Computed properties of Ba3ScSn2O9 (P-3m1)

Ba3ScSn2O9 was modelled from Ba3ScFe2O9 (P-3m1) by replacing Fe by Mn, then replacing Mn by Sn.

Structure relaxed by r2SCAN in the program VASP. Relaxed separately: the machine-learned potential MACE-MPA-0.

Computing times, on virtual CPUs of a shared Intel Xeon server
Method | k-points | One run
r2SCAN (VASP) | 6×6×4 | not given
r2SCAN (GPAW) | 6×6×4 | 5.1 min on 8 CPUs
TM (VASP) | 6×6×4 | not given
MACE-MPA-0 | n/a | under 1 s on 1 CPU
One run is the wall time to compute the 15-atom cell from scratch, at fixed geometry with those k-points, plus any analysis of its bands, orbitals and charges, which differs between methods.

The density of states is a broadened average over interpolated bands, and can be 20% or more from the value at the Fermi level itself.

Property | r2SCAN | MACE-MPA-0
Formation energy (eV/atom) | −2.719 | n/a
Volume per atom (Å³) | 14.36 | 14.84
Bulk modulus (GPa) | n/a | 127
Density of states within 0.4 eV of E_F (states/eV per atom) | 0.61 | n/a

It has no band gap in r2SCAN, and the states at the Fermi level are mainly O p.

At 0 K, MACE-MPA-0 finds no imaginary vibration in a supercell of 60 atoms.

The crystal is trigonal, P-3m1 (No. 164), with a = 5.877 Å, c = 7.202 Å. Its sites are O 3e (0, 1/2, 0), 6i (0.3362, 0.1681, 0.330); Sc 1b (0, 0, 1/2); Sn 2d (2/3, 1/3, 0.167); Ba 1a (0, 0, 0), 2d (1/3, 2/3, 0.337).